Computed properties of HfZn3Ga3 (R-3m)

The starting structure is a calculated one, made by putting other elements into a structure from the Materials Project or the Crystallography Open Database and relaxing it with the learned potential PET-OMat.

How was it computed?
The geometry is from r2SCAN (our DFT code, 500 eV cutoff) under symmetry constraints. Values from the hybrid HSE06 (our DFT code), PBEsol (our DFT code) and the machine-learned potential PET-MAD-S 1.6 follow a separate relaxation.

Computing times, on virtual CPUs of a shared AMD EPYC server
Method | k-points | One run
r2SCAN (our DFT code) | 8×8×8 | 46 s on 1 CPU
r2SCAN (GPAW) | 8×8×8 | not given
PBEsol (our DFT code) | 8×8×8 | 33 s on 1 CPU
v2-sregTM (VASP) | 8×8×8 | not given
r2SCAN+SOC (our DFT code) | 8×8×8 | 73 s on 2 CPUs
HSE06 (our DFT code) | 7×7×7 | 47 s on 6 CPUs
PET-MAD-S 1.6 | n/a | under 1 s on 1 CPU
One run is the wall time to compute the 7-atom cell from scratch, at fixed geometry with those k-points, plus any analysis of its bands, orbitals and charges, which differs between methods.

HSE06 tends to make a metal's bands too wide and its moments too large, so a GGA is often nearer to measurement. The density of states is a broadened average over interpolated bands, and can be 20% or more from the value at the Fermi level itself. The k-mesh alone can make changes of about 3% in the density of states, so its trend here is hardly resolved.

Where are the atoms?
{"space_group": "R-3m (No. 166, hexagonal axes)", "abc_angstrom": [5.503, 5.503, 14.18], "angles": [90, 90, 120], "sites": [["Zn", "9d", 0, 0.5, 0.5], ["Ga", "9e", 0, 0.5, 0], ["Hf", "3a", 0, 0, 0]]}

What does the calculation predict?
Property | r2SCAN | HSE06 | PBEsol | PET-MAD-S 1.6
Formation energy (eV/atom) | −0.193 | −0.209 | −0.192 | −0.181
Volume per atom (Å³) | 17.71 | 18.22 | 17.43 | 17.82
Bulk modulus (GPa) | n/a | 81 | 89 | 84
Density of states at E_F (states/eV per atom) | 0.25 | 0.22 | 0.27 | n/a
Shear modulus (GPa) | n/a | 50 | 51 | 47
Debye temperature from elasticity (K) | n/a | 321 | 323 | 311
Highest phonon at Γ (cm⁻¹) | n/a | 231 | 240 | 231

It has no band gap in r2SCAN. It has none in HSE06 either.

What is known of its stability?
At 0 K, PBEsol finds no imaginary vibration at the zone centre, though PET-MAD-S 1.6 finds a vibration that is very soft or unstable.